Relaxed structures: NbTi3O8

In NbTi3O8, one Ti atom in 6 (site 1 of 3) was replaced by Er or Bi. All runs used one cell of 24 atoms, in which the atoms and the lattice relaxed.

Bi substituting for Ti (site 1 of 3) in NbTi3O8 (Pmm2), 1 in 6, relaxed in r2SCAN (VASP):
{"group": "Fmm2", "cell": {"a": 7.75, "b": 13.023, "c": 16.782}, "sites": [["Bi", "4a", 0, 0, 0.6014], ["Nb", "8d", 0.2463, 0, 0.4275], ["O", "4a", 0, 0, 0.4624], ["O", "4a", 0, 0, 0.9522], ["O", "8b", 0.25, 0.25, 0.2061], ["O", "8c", 0, 0.1088, 0.1402], ["O", "8c", 0, 0.1721, 0.6016], ["O", "8c", 0, 0.2446, 0.7986], ["O", "8d", 0.2393, 0, 0.0457], ["O", "16e", 0.2428, 0.1204, 0.3688], ["Ti", "4a", 0, 0, 0.0763], ["Ti", "8b", 0.25, 0.25, 0.3177], ["Ti", "8c", 0, 0.2395, 0.179]]}

Bi substituting for Ti (site 1 of 3) in NbTi3O8 (Pmm2), 1 in 6, relaxed in PBEsol (VASP):
{"group": "Fmm2", "cell": {"a": 7.734, "b": 12.945, "c": 17.02}, "sites": [["Bi", "4a", 0, 0, 0.5965], ["Nb", "8d", 0.2479, 0, 0.4267], ["O", "4a", 0, 0, 0.4604], ["O", "4a", 0, 0, 0.951], ["O", "8b", 0.25, 0.25, 0.2079], ["O", "8c", 0, 0.1088, 0.1384], ["O", "8c", 0, 0.172, 0.607], ["O", "8c", 0, 0.2469, 0.7995], ["O", "8d", 0.2377, 0, 0.043], ["O", "16e", 0.2447, 0.1205, 0.3684], ["Ti", "4a", 0, 0, 0.0748], ["Ti", "8b", 0.25, 0.25, 0.3175], ["Ti", "8c", 0, 0.2377, 0.1817]]}
